Pr2Mn3Ge (Ama2)

The starting structure is that of Sc2Fe3Si (P63/mmc), with Sc replaced by Pr, Fe replaced by Mn, and Si replaced by Ge.

Method
VASP relaxed the atoms and the lattice in PBE, with PBE PAW potentials (Mn_pv, Ge_d, Pr_3), a 520 eV cutoff, Gaussian smearing of 0.1 eV and 6×6×3 k-points along the computed cell's own vectors. The spins are collinear and spin–orbit coupling is left out, so no moment has an orbital part. An atom's moment is the part within a sphere round it, so the atoms' moments needn't add up to the cell's. In a test, such moments on V to Ni lay typically 0.2 to 0.4 μB from measured ordered moments. In a test, a search of spin orders like the one below ended with antiparallel spins for three in four known antiferromagnets, and with parallel ones for seven in eight ferromagnets.

Computing times, on virtual CPUs of a shared server
Method | k-points | Work | Runs | Total CPU time
PBE (VASP) | 6×6×3 | 1 cell of 12 atoms, relaxed | 11 | 6.1 h
A total includes any relaxation, mostly from another method's geometry, and further runs for band edges, spin states, other properties or references, whose cells and meshes can differ.

The relaxed crystal lies within 0.1 Å of the higher symmetry P63/mmc. In a test of crystals so near a higher symmetry, about one in twenty had stopped over 1 meV per atom short of its minimum. The 4f electrons of Pr are frozen in the core, as in Pr³⁺, so no computed moment includes theirs. By Hund's rules the free ion has 3.2 μB, from spin and orbit together, and a crystal's field can lower that. The PBE formation energy is against the pure elements, each relaxed by the same method, and has no fitted corrections. In a test on known compounds, such values lay typically 0.05 eV per atom from measured enthalpies, and over 0.18 in one case of ten. It doesn't show whether the crystal is stable against other compounds.

Structure
The crystal is orthorhombic (Ama2). Its 12-atom cell in POSCAR format:
Pr2Mn3Ge
1.0
5.4612 0 0
-2.7306 4.784 0
0 0 8.9083
Mn Ge Pr
6 2 4
Direct
0.1695 0.8349 0.25
0.17 0.3327 0.25
0.6652 0.8392 0.25
0.826 0.1608 0.75
0.8374 0.6673 0.75
0.3346 0.1651 0.75
0.9997 0 0.5
0.9997 0 0
0.3318 0.6647 0.9369
0.6672 0.3353 0.0631
0.6672 0.3353 0.4369
0.3318 0.6647 0.5631

Spin moments in μB, without the 4f electrons of Pr, in the same order of atoms:
PBE: 2.91 2.95 −3.15 3.15 −2.95 −2.91 0.00 0.00 0.03 −0.03 −0.03 0.03

Results
Property | Method and value
Net spin moment of the 12-atom cell, without the 4f electrons of Pr | PBE gives 0.00 μB
Formation energy | PBE gives −0.040 eV/atom
Volume | PBE gives 19.40 Å³ per atom

In PBE the state given has antiparallel spins that cancel, and no gap or one of under 0.1 eV. Its spins started with sizes of 4 μB on Mn. The crystal was first relaxed from a start with parallel spins, and two other patterns of signs were then tried at that geometry. The lower lay 72 meV per atom of Mn below the first state, so it was relaxed in its turn and is the one given. The first had parallel spins, with a net moment of 16.50 μB for this cell. An order that wasn't tried may lie lower. The relaxation kept the symmetry of the atoms and their starting spins. Any distortions of under 0.02 Å were then averaged out. The crystal started in the space group P63/mmc and ended in Ama2. That change may belong to this one state at 0 K, and need not be seen in a sample.